Relaxed structures: GeSi5C5Sn

In GeSi5C5Sn, every Ge atom was replaced by V, Zr or Pb. Each began in the structure of GeSi5C5Sn, and the atoms and the lattice relaxed within its symmetry.

ZrSi5C5Sn (Cm), relaxed in PBEsol (VASP):
{"group": "Cm", "cell": {"a": 11.271, "b": 3.138, "c": 10.227, "beta": 117.32}, "sites": [["C", "2a", 0.0139, 0, 0.6829], ["C", "2a", 0.2196, 0.5, 0.635], ["C", "2a", 0.2296, 0.5, 0.9497], ["C", "2a", 0.2518, 0, 0.3876], ["C", "2a", 0.4321, 0, 0.8844], ["Si", "2a", 0.112, 0.5, 0.0366], ["Si", "2a", 0.1163, 0.5, 0.737], ["Si", "2a", 0.1891, 0, 0.5237], ["Si", "2a", 0.3357, 0, 0.9957], ["Si", "2a", 0.4013, 0.5, 0.7708], ["Sn", "2a", 0.399, 0.5, 0.4263], ["Zr", "2a", 0.0497, 0, 0.2202]]}

PbSi5C5Sn (Cm), relaxed in PBEsol (VASP):
{"group": "Cm", "cell": {"a": 12.626, "b": 3.208, "c": 8.16, "beta": 104.71}, "sites": [["C", "2a", 0.0231, 0, 0.693], ["C", "2a", 0.1919, 0.5, 0.9646], ["C", "2a", 0.2471, 0.5, 0.618], ["C", "2a", 0.3171, 0, 0.3119], ["C", "2a", 0.3959, 0, 0.9196], ["Pb", "2a", 0.0739, 0, 0.2577], ["Si", "2a", 0.0513, 0.5, 0.0155], ["Si", "2a", 0.1208, 0.5, 0.7274], ["Si", "2a", 0.2409, 0, 0.4854], ["Si", "2a", 0.2774, 0, 0.0518], ["Si", "2a", 0.3881, 0.5, 0.7861], ["Sn", "2a", 0.4224, 0.5, 0.419]]}

PbSi5C5Sn (Cm), held on the lattice of GeSi5C5Sn, relaxed in PBEsol (VASP):
{"group": "Cm", "cell": {"a": 12.274, "b": 3.228, "c": 7.899, "beta": 105.06}, "sites": [["C", "2a", 0.0238, 0, 0.695], ["C", "2a", 0.1952, 0.5, 0.9666], ["C", "2a", 0.2461, 0.5, 0.6166], ["C", "2a", 0.3167, 0, 0.3106], ["C", "2a", 0.3955, 0, 0.9192], ["Pb", "2a", 0.071, 0, 0.2537], ["Si", "2a", 0.0531, 0.5, 0.015], ["Si", "2a", 0.1212, 0.5, 0.7256], ["Si", "2a", 0.2394, 0, 0.4867], ["Si", "2a", 0.2795, 0, 0.0529], ["Si", "2a", 0.3882, 0.5, 0.7878], ["Sn", "2a", 0.4203, 0.5, 0.4203]]}
